Relaxed structures: Ni3Fe

In Ni3Fe, one Fe atom in 8 was replaced by Mo, Pt or Au. All runs used one cell of 32 atoms, in which the atoms and the lattice relaxed.

Mo substituting for Fe in Ni3Fe (Pm-3m), 1 in 8, spin-polarized, relaxed in r2SCAN:
{"group": "Pm-3m", "cell": {"a": 7.05}, "sites": [["Fe", "1b", 0.5, 0.5, 0.5], ["Fe", "3c", 0, 0.5, 0.5], ["Fe", "3d", 0, 0, 0.5], ["Mo", "1a", 0, 0, 0], ["Ni", "12i", 0, 0.2519, 0.2519], ["Ni", "12j", 0.2508, 0.2508, 0.5]]}

Mo substituting for Fe in Ni3Fe (Pm-3m), 1 in 8, spin-polarized, relaxed in PBEsol:
{"group": "Pm-3m", "cell": {"a": 7.006}, "sites": [["Fe", "1b", 0.5, 0.5, 0.5], ["Fe", "3c", 0, 0.5, 0.5], ["Fe", "3d", 0, 0, 0.5], ["Mo", "1a", 0, 0, 0], ["Ni", "12i", 0, 0.2521, 0.2521], ["Ni", "12j", 0.2506, 0.2506, 0.5]]}

Pt substituting for Fe in Ni3Fe (Pm-3m), 1 in 8, spin-polarized, relaxed in r2SCAN:
{"group": "Pm-3m", "cell": {"a": 7.058}, "sites": [["Fe", "1b", 0.5, 0.5, 0.5], ["Fe", "3c", 0, 0.5, 0.5], ["Fe", "3d", 0, 0, 0.5], ["Ni", "12i", 0, 0.2546, 0.2546], ["Ni", "12j", 0.2511, 0.2511, 0.5], ["Pt", "1a", 0, 0, 0]]}

Pt substituting for Fe in Ni3Fe (Pm-3m), 1 in 8, spin-polarized, relaxed in PBEsol:
{"group": "Pm-3m", "cell": {"a": 7.008}, "sites": [["Fe", "1b", 0.5, 0.5, 0.5], ["Fe", "3c", 0, 0.5, 0.5], ["Fe", "3d", 0, 0, 0.5], ["Ni", "12i", 0, 0.2548, 0.2548], ["Ni", "12j", 0.2511, 0.2511, 0.5], ["Pt", "1a", 0, 0, 0]]}

Au substituting for Fe in Ni3Fe (Pm-3m), 1 in 8, spin-polarized, relaxed in r2SCAN:
{"group": "Pm-3m", "cell": {"a": 7.068}, "sites": [["Au", "1a", 0, 0, 0], ["Fe", "1b", 0.5, 0.5, 0.5], ["Fe", "3c", 0, 0.5, 0.5], ["Fe", "3d", 0, 0, 0.5], ["Ni", "12i", 0, 0.2571, 0.2571], ["Ni", "12j", 0.2515, 0.2515, 0.5]]}

Au substituting for Fe in Ni3Fe (Pm-3m), 1 in 8, spin-polarized, relaxed in PBEsol:
{"group": "Pm-3m", "cell": {"a": 7.017}, "sites": [["Au", "1a", 0, 0, 0], ["Fe", "1b", 0.5, 0.5, 0.5], ["Fe", "3c", 0, 0.5, 0.5], ["Fe", "3d", 0, 0, 0.5], ["Ni", "12i", 0, 0.2572, 0.2572], ["Ni", "12j", 0.2515, 0.2515, 0.5]]}
